Relaxed structures: Nb5Cr

Hydrostatic pressure was applied to Nb5Cr. The atoms and the lattice relaxed at each pressure.

Nb5Cr (Cmmm), relaxed in HISS:
{"group": "Cmmm", "cell": {"a": 4.745, "b": 13.331, "c": 3.204}, "sites": [["Cr", "2c", 0, 0.5, 0.5], ["Nb", "2a", 0, 0, 0], ["Nb", "4i", 0, 0.3494, 0], ["Nb", "4j", 0, 0.1669, 0.5]]}

Nb5Cr (Cmmm), at 5 GPa, relaxed in r2SCAN:
{"group": "Cmmm", "cell": {"a": 4.663, "b": 13.241, "c": 3.211}, "sites": [["Cr", "2c", 0, 0.5, 0.5], ["Nb", "2a", 0, 0, 0], ["Nb", "4i", 0, 0.3437, 0], ["Nb", "4j", 0, 0.1654, 0.5]]}

Nb5Cr (Cmmm), at 5 GPa, relaxed in PBEsol:
{"group": "Cmmm", "cell": {"a": 4.585, "b": 13.232, "c": 3.182}, "sites": [["Cr", "2c", 0, 0.5, 0.5], ["Nb", "2a", 0, 0, 0], ["Nb", "4i", 0, 0.3423, 0], ["Nb", "4j", 0, 0.1651, 0.5]]}

Nb5Cr (Cmmm), at 5 GPa, relaxed in r2SCAN+rVV10:
{"group": "Cmmm", "cell": {"a": 4.647, "b": 13.219, "c": 3.203}, "sites": [["Cr", "2c", 0, 0.5, 0.5], ["Nb", "2a", 0, 0, 0], ["Nb", "4i", 0, 0.3435, 0], ["Nb", "4j", 0, 0.1654, 0.5]]}

Nb5Cr (Cmmm), at 5 GPa, relaxed in HISS:
{"group": "Cmmm", "cell": {"a": 4.689, "b": 13.245, "c": 3.182}, "sites": [["Cr", "2c", 0, 0.5, 0.5], ["Nb", "2a", 0, 0, 0], ["Nb", "4i", 0, 0.3491, 0], ["Nb", "4j", 0, 0.1674, 0.5]]}

Nb5Cr (Cmmm), at 10 GPa, relaxed in r2SCAN:
{"group": "Cmmm", "cell": {"a": 4.619, "b": 13.154, "c": 3.186}, "sites": [["Cr", "2c", 0, 0.5, 0.5], ["Nb", "2a", 0, 0, 0], ["Nb", "4i", 0, 0.3433, 0], ["Nb", "4j", 0, 0.1654, 0.5]]}

Nb5Cr (Cmmm), at 10 GPa, relaxed in PBEsol:
{"group": "Cmmm", "cell": {"a": 4.538, "b": 13.159, "c": 3.158}, "sites": [["Cr", "2c", 0, 0.5, 0.5], ["Nb", "2a", 0, 0, 0], ["Nb", "4i", 0, 0.3419, 0], ["Nb", "4j", 0, 0.1651, 0.5]]}

Nb5Cr (Cmmm), at 10 GPa, relaxed in r2SCAN+rVV10:
{"group": "Cmmm", "cell": {"a": 4.603, "b": 13.136, "c": 3.178}, "sites": [["Cr", "2c", 0, 0.5, 0.5], ["Nb", "2a", 0, 0, 0], ["Nb", "4i", 0, 0.3431, 0], ["Nb", "4j", 0, 0.1654, 0.5]]}

Nb5Cr (Cmmm), at 10 GPa, relaxed in HISS:
{"group": "Cmmm", "cell": {"a": 4.637, "b": 13.159, "c": 3.164}, "sites": [["Cr", "2c", 0, 0.5, 0.5], ["Nb", "2a", 0, 0, 0], ["Nb", "4i", 0, 0.349, 0], ["Nb", "4j", 0, 0.1679, 0.5]]}

Nb5Cr (Cmmm), at 15 GPa, relaxed in r2SCAN:
{"group": "Cmmm", "cell": {"a": 4.575, "b": 13.084, "c": 3.162}, "sites": [["Cr", "2c", 0, 0.5, 0.5], ["Nb", "2a", 0, 0, 0], ["Nb", "4i", 0, 0.3429, 0], ["Nb", "4j", 0, 0.1653, 0.5]]}

Nb5Cr (Cmmm), at 15 GPa, relaxed in PBEsol:
{"group": "Cmmm", "cell": {"a": 4.495, "b": 13.091, "c": 3.136}, "sites": [["Cr", "2c", 0, 0.5, 0.5], ["Nb", "2a", 0, 0, 0], ["Nb", "4i", 0, 0.3415, 0], ["Nb", "4j", 0, 0.1652, 0.5]]}

Nb5Cr (Cmmm), at 15 GPa, relaxed in r2SCAN+rVV10:
{"group": "Cmmm", "cell": {"a": 4.559, "b": 13.068, "c": 3.155}, "sites": [["Cr", "2c", 0, 0.5, 0.5], ["Nb", "2a", 0, 0, 0], ["Nb", "4i", 0, 0.3427, 0], ["Nb", "4j", 0, 0.1654, 0.5]]}

Nb5Cr (Cmmm), at 15 GPa, relaxed in HISS:
{"group": "Cmmm", "cell": {"a": 4.608, "b": 13.056, "c": 3.139}, "sites": [["Cr", "2c", 0, 0.5, 0.5], ["Nb", "2a", 0, 0, 0], ["Nb", "4i", 0, 0.3482, 0], ["Nb", "4j", 0, 0.1675, 0.5]]}

Nb5Cr (Cmmm), at 20 GPa, relaxed in r2SCAN:
{"group": "Cmmm", "cell": {"a": 4.533, "b": 13.022, "c": 3.141}, "sites": [["Cr", "2c", 0, 0.5, 0.5], ["Nb", "2a", 0, 0, 0], ["Nb", "4i", 0, 0.3425, 0], ["Nb", "4j", 0, 0.1653, 0.5]]}

Nb5Cr (Cmmm), at 20 GPa, relaxed in PBEsol:
{"group": "Cmmm", "cell": {"a": 4.458, "b": 13.021, "c": 3.116}, "sites": [["Cr", "2c", 0, 0.5, 0.5], ["Nb", "2a", 0, 0, 0], ["Nb", "4i", 0, 0.3412, 0], ["Nb", "4j", 0, 0.1652, 0.5]]}

Nb5Cr (Cmmm), at 20 GPa, relaxed in r2SCAN+rVV10:
{"group": "Cmmm", "cell": {"a": 4.516, "b": 13.009, "c": 3.134}, "sites": [["Cr", "2c", 0, 0.5, 0.5], ["Nb", "2a", 0, 0, 0], ["Nb", "4i", 0, 0.3423, 0], ["Nb", "4j", 0, 0.1653, 0.5]]}

Nb5Cr (Cmmm), at 20 GPa, relaxed in HSE06:
{"group": "Cmmm", "cell": {"a": 4.563, "b": 12.936, "c": 3.114}, "sites": [["Cr", "2c", 0, 0.5, 0.5], ["Nb", "2a", 0, 0, 0], ["Nb", "4i", 0, 0.345, 0], ["Nb", "4j", 0, 0.166, 0.5]]}

Nb5Cr (Cmmm), at 20 GPa, relaxed in HISS:
{"group": "Cmmm", "cell": {"a": 4.579, "b": 12.949, "c": 3.12}, "sites": [["Cr", "2c", 0, 0.5, 0.5], ["Nb", "2a", 0, 0, 0], ["Nb", "4i", 0, 0.3475, 0], ["Nb", "4j", 0, 0.1673, 0.5]]}
